Crystal record: CrMoN2 (P4/mmm)

CrMoN2 was derived from CrZrN2 (P4/mmm; itself made from ZrTiN2 by substitution) by replacing Zr by Mo.

We optimised the atoms and lattice with plane-wave PBEsol in VASP, keeping the symmetry. For comparison we relaxed it with the machine-learned potential SevenNet-l3i5.

Computing times, on virtual CPUs of a shared server
Method | k-points | One run
PBEsol (VASP) | 13×13×9 | 5.7 min on 1 CPU
SevenNet-l3i5 | n/a | under 1 s on 1 CPU
One run is the wall time to compute the 4-atom cell from scratch, at fixed geometry with those k-points, plus any analysis of its bands, orbitals and charges, which differs between methods.

A machine-learned potential finds that this structure, once disturbed, distorts and gains at least 115 meV per atom. The Fermi velocity is from interpolated bands, which at times puts it 10 to 20% too low. The density of states is a broadened average over interpolated bands, and can be 20% or more from the value at the Fermi level itself. Bulk CrMoN2 was computed with parallel spins. At its relaxed geometry under PBEsol, one antiparallel start ends about 85 meV per magnetic atom higher, and no other order was tried.

The crystal is tetragonal (P4/mmm). Its primitive cell in fractional coordinates:
a, b, c = 2.981, 2.981, 4.179 Å; α, β, γ = 90°, 90°, 90°
N 0 0 0.5
N 0.5 0.5 0
Cr 0.5 0.5 0.5
Mo 0 0 0

Property | PBEsol | SevenNet-l3i5
Formation energy (eV/atom) | −0.393 | −0.254
Spin moment per atom (μB) | 0.46 | n/a
Volume per atom (Å³) | 9.28 | 9.53
Density of states at E_F (states/eV per atom) | 0.73 | n/a
Mean Fermi velocity (10⁵ m/s) | 3.8 | n/a

It has no band gap in PBEsol, and the states at the Fermi level are mainly Mo d and Cr d. Local-orbital PBEsol in the program SIESTA disagrees on the formation energy, giving −0.599 eV/atom.

At 0 K, SevenNet-l3i5 finds it unstable against strain.